Sc7InN8 (Cmmm)

Sc7InN8 was modelled from Sc7AlN8 (Cmmm; itself made from ScN by substitution) by replacing Al by In.

LDA: plane-wave DFT (VASP), gave the structure
PET-OMAD-S: machine-learned potential, relaxed for itself
r2SCAN+rVV10: meta-GGA DFT (VASP), at the LDA geometry
PW91: all-electron DFT (FLEUR), at the LDA geometry

Computing times, on virtual CPUs of a shared server
Method | k-points | One run
LDA (VASP) | 5×5×9 | not given
PW91 (FLEUR) | 5×5×9 | 4.7 min on 8 CPUs
r2SCAN+rVV10 (VASP) | 5×5×9 | not given
PET-OMAD-S | n/a | under 1 s on 1 CPU
One run is the wall time to compute the 16-atom cell from scratch, at fixed geometry with those k-points, plus any analysis of its bands, orbitals and charges, which differs between methods.

The crystal is orthorhombic (Cmmm). Its primitive cell in extended XYZ format, in Å:
16
Lattice="3.1452 -8.9352 0 3.1452 8.9352 0 0 0 3.1573" pbc="T T T"
N 1.573 -4.468 0
N 3.145 -2.242 1.579
N 4.654 0 0
N 3.145 -6.631 1.579
N 1.573 4.468 0
N 3.145 6.631 1.579
N 1.637 0 0
N 3.145 2.242 1.579
In 0 0 1.579
Sc 4.715 2.249 0
Sc 3.145 -4.466 1.579
Sc 4.715 -2.249 0
Sc 1.575 2.249 0
Sc 3.145 4.466 1.579
Sc 1.575 -2.249 0
Sc 3.145 0 1.579

Sc has 6 N at 2.16 to 2.25 Å; In has 6 N at 2.27 to 2.30 Å.

Property | Method and value
Band gap (eV) | LDA gives 0.05, r2SCAN+rVV10 gives 0.55, PW91 gives 0.20
Formation energy (eV/atom) | LDA gives −2.016, PET-OMAD-S gives −1.804
Volume per atom (Å³) | LDA gives 11.09, PET-OMAD-S gives 11.32
Bulk modulus (GPa) | PET-OMAD-S gives 197

The LDA gap is so narrow that the bands may be crossed or inverted. LDA in the program GPAW has no result, as it didn't converge within the allowed steps. RevPBE in the program GPAW has no result, as it didn't converge within the allowed steps.

At 0 K, PET-OMAD-S finds no imaginary vibration in a supercell of 64 atoms.